Relaxed structures: Ag2GaAlS4

The Al and Ag atoms of Ag2GaAlS4 were arranged in different patterns on the sites that they share. All patterns used one cell of 16 atoms with 6 of these sites, and the atoms and the lattice relaxed.

Ag2GaAlS4 (C2), relaxed in PBE (GPAW):
{"group": "C2", "cell": {"a": 8.155, "b": 10.588, "c": 5.766, "beta": 135.0}, "sites": [["Ag", "2a", 0, 0.0001, 0], ["Ag", "2b", 0, 0.75, 0.5], ["Al", "2b", 0, 0.25, 0.5], ["Ga", "2a", 0, 0.5, 0], ["S", "4c", 0.2115, 0.3731, 0.4647], ["S", "4c", 0.2469, 0.1269, 0.9584]]}

Ag2GaAlS4 (Fmm2), relaxed in PBE (GPAW):
{"group": "Fmm2", "cell": {"a": 7.578, "b": 7.58, "c": 12.228}, "sites": [["Ag", "8b", 0.25, 0.25, 0.25], ["Al", "4a", 0, 0, 0], ["Ga", "4a", 0, 0, 0.5], ["S", "8c", 0, 0.2462, 0.1093], ["S", "8d", 0.2462, 0, 0.8907]]}

Ag2GaAlS4 (Ama2), relaxed in PBE (GPAW):
{"group": "Ama2", "cell": {"a": 7.979, "b": 8.124, "c": 10.985}, "sites": [["Ag", "4a", 0, 0, 0.9942], ["Ag", "4b", 0.25, 0.2372, 0.7482], ["Al", "4a", 0, 0, 0.496], ["Ga", "4b", 0.25, 0.2085, 0.2535], ["S", "4b", 0.25, 0.4694, 0.1197], ["S", "4b", 0.25, 0.4981, 0.6267], ["S", "8c", 0.0167, 0.2314, 0.3809]]}

Ag2GaAlS4 (Aem2), relaxed in PBE (GPAW):
{"group": "Aem2", "cell": {"a": 8.115, "b": 7.954, "c": 11.038}, "sites": [["Ag", "4b", 0.5, 0, 0.4965], ["Ag", "4c", 0.2562, 0.25, 0.7488], ["Al", "4a", 0, 0, 0.0109], ["Ga", "4c", 0.2446, 0.25, 0.2489], ["S", "4c", 0.012, 0.25, 0.391], ["S", "4c", 0.4755, 0.25, 0.3592], ["S", "8d", 0.2312, 0.0152, 0.1224]]}
